Relaxed structures: CaMg4Hf

One point defect at a time was put into CaMg4Hf: Mg vacancy (site 2 of 3); Hf vacancy. The perfect cell has 36 atoms. Its lattice was held, and the atoms relaxed.

A neutral Mg vacancy (site 2 of 3) in CaMg4Hf (P-6m2), 36-atom cell, relaxed in PBE (VASP):
{"group": "Amm2", "cell": {"a": 9.535, "b": 17.961, "c": 10.37}, "sites": [["Ca", "4c", 0.1932, 0, 0.668], ["Ca", "8f", 0.197, 0.1693, 0.1683], ["Hf", "4c", 0.348, 0, 0.9932], ["Hf", "8f", 0.3411, 0.1646, 0.4979], ["Mg", "2b", 0.5, 0, 0.4973], ["Mg", "4c", 0.2442, 0, 0.3221], ["Mg", "4d", 0, 0.0778, 0.9398], ["Mg", "4d", 0, 0.0874, 0.4202], ["Mg", "4d", 0, 0.1663, 0.6628], ["Mg", "4d", 0, 0.2479, 0.4223], ["Mg", "4e", 0.5, 0.0824, 0.7453], ["Mg", "4e", 0.5, 0.084, 0.2454], ["Mg", "4e", 0.5, 0.1686, 0.0008], ["Mg", "4e", 0.5, 0.2497, 0.2478], ["Mg", "8f", 0.2496, 0.1647, 0.8356]]}

A neutral Hf vacancy in CaMg4Hf (P-6m2), 36-atom cell, relaxed in PBE (VASP):
{"group": "P31m", "cell": {"a": 10.37, "c": 9.535}, "sites": [["Ca", "3c", 0, 0.6669, 0.8036], ["Ca", "3c", 0, 0.675, 0.1952], ["Hf", "1a", 0, 0, 0.6803], ["Hf", "2b", "1/3", "2/3", 0.3427], ["Hf", "2b", "1/3", "2/3", 0.6645], ["Mg", "3c", 0, 0.1626, 0.9867], ["Mg", "3c", 0, 0.3388, 0.7473], ["Mg", "3c", 0, 0.3457, 0.249], ["Mg", "3c", 0, 0.5049, 0.499], ["Mg", "6d", 0.1683, 0.8302, 0.5037], ["Mg", "6d", 0.1736, 0.5069, 0.9999]]}
